Relaxed structures: EuPdCdZn

In EuPdCdZn, every Zn atom was replaced by Cu, In or Hg. Each began in the structure of EuPdCdZn, and the atoms and the lattice relaxed within its symmetry.

EuPdCdHg (F-43m), held on the lattice of EuPdCdZn, spin-polarized, relaxed in PBEsol (VASP):
{"group": "F-43m", "cell": {"a": 6.829}, "sites": [["Cd", "4b", 0, 0, 0.5], ["Eu", "4a", 0, 0, 0], ["Hg", "4d", 0.25, 0.25, 0.75], ["Pd", "4c", 0.25, 0.25, 0.25]]}
